Relaxed structures: MoCuAl4

In MoCuAl4, a fraction x of the Cu atoms was replaced by Ni. Every composition used one cell of 12 atoms with 2 of these sites, and the atoms and the lattice relaxed.

MoCuAl4 (I4/mmm), relaxed in PBEsol:
{"group": "I4/mmm", "cell": {"a": 6.154, "c": 5.498}, "sites": [["Al", "8f", 0.25, 0.25, 0.25], ["Cu", "2b", 0, 0, 0.5], ["Mo", "2a", 0, 0, 0]]}

MoNiAl4 (I4/mmm), relaxed in PBEsol:
{"group": "I4/mmm", "cell": {"a": 6.075, "c": 5.509}, "sites": [["Al", "8f", 0.25, 0.25, 0.25], ["Mo", "2a", 0, 0, 0], ["Ni", "2b", 0, 0, 0.5]]}
